Monoclinic YFeSi2O7 from first principles

The starting structure is that of YScSi2O7 (C2), with Sc replaced by Fe.

Method
VASP relaxed the atoms and the lattice in PBE+U, with PBE PAW potentials (O, Si, Fe_pv, Y_sv), a 520 eV cutoff, Gaussian smearing of 0.05 eV, U = 5.3 eV on Fe d and 5×5×2 k-points along the computed cell's own vectors. r2SCAN was run once at that geometry, with no U, from the same starting spins. The spins are collinear and spin–orbit coupling is left out, so no moment has an orbital part. An atom's moment is the part within a sphere round it, so the atoms' moments needn't add up to the cell's. In a test, such moments on V to Ni lay typically 0.2 to 0.4 μB from measured ordered moments. In a test, a search of spin orders like the one below ended with antiparallel spins for three in four known antiferromagnets, and with parallel ones for seven in eight ferromagnets.

Computing times, on virtual CPUs of a shared server
Method | k-points | Work | Runs | Total CPU time
PBE+U (VASP) | 5×5×2 | 1 cell of 22 atoms, relaxed | 7 | 2 h
r2SCAN (VASP) | 5×5×2 | 1 cell of 22 atoms, fixed geometry | 1 | 44 min
A total includes any relaxation, mostly from another method's geometry, and further runs for band edges, spin states, other properties or references, whose cells and meshes can differ.

The PBE+U formation energy is against the pure elements, each relaxed by the same method but with no U on Fe. It includes the fitted corrections of Wang et al. (2021) that the Materials Project uses: −0.687 eV for each O and −2.256 eV for each Fe. In a test on known compounds, such values lay typically 0.05 eV per atom from measured enthalpies, and over 0.18 in one case of ten. It doesn't show whether the crystal is stable against other compounds.

Structure
The crystal is monoclinic (C2). Its 22-atom cell in fractional coordinates:
a, b, c = 4.692, 5.431, 10.862 Å; α, β, γ = 104.39°, 96.79°, 96.79°
O 0.7925 0.8874 0.2917
O 0.2075 0.4166 0.0563
O 0.5 0.2459 0.377
O 0.7218 0.6902 0.0387
O 0.2782 0.9226 0.1549
O 0.7729 0.2581 0.1668
O 0.2271 0.6664 0.371
O 0.7925 0.8874 0.7917
O 0.2075 0.4166 0.5563
O 0.5 0.2459 0.877
O 0.7218 0.6902 0.5387
O 0.2782 0.9226 0.6549
O 0.7729 0.2581 0.6668
O 0.2271 0.6664 0.871
Si 0.5864 0.0785 0.2403
Si 0.4136 0.5195 0.4607
Si 0.5864 0.0785 0.7403
Si 0.4136 0.5195 0.9607
Fe 0 0.6189 0.1905
Fe 0 0.6189 0.6905
Y 0 0.0078 0.4961
Y 0 0.0078 0.9961

Spin moments in μB, in the same order of atoms:
PBE+U: 0.08 0.08 0.00 0.06 0.07 0.08 0.07 −0.08 −0.08 0.00 −0.06 −0.07 −0.08 −0.07 0.01 0.00 −0.01 0.00 4.36 −4.36 0.00 0.00
r2SCAN: 0.10 0.10 0.00 0.08 0.08 0.11 0.09 −0.10 −0.10 0.00 −0.08 −0.08 −0.11 −0.09 0.01 0.00 −0.01 0.00 4.20 −4.20 0.00 0.00

Results
Property | Method and value
Net spin moment of the 22-atom cell | PBE+U gives 0.00 μB, r2SCAN gives 0.00 μB
Formation energy | PBE+U gives −3.096 eV/atom
Volume | PBE+U gives 11.96 Å³ per atom

In PBE+U the state given has antiparallel spins that cancel, and a gap at the computed k-points. Its spins started with sizes of 5 μB on Fe. The cell was doubled to hold this order. The crystal was first relaxed from a start with parallel spins, and two other patterns of signs were then tried at that geometry. The lower lay 4 meV per atom of Fe below the first state, so it was relaxed in its turn and is the one given. The first had parallel spins, with a net moment of 10.00 μB for this cell. So small a difference leaves the true order open. The relaxation kept the symmetry of the atoms and their starting spins. Any distortions of under 0.02 Å were then averaged out.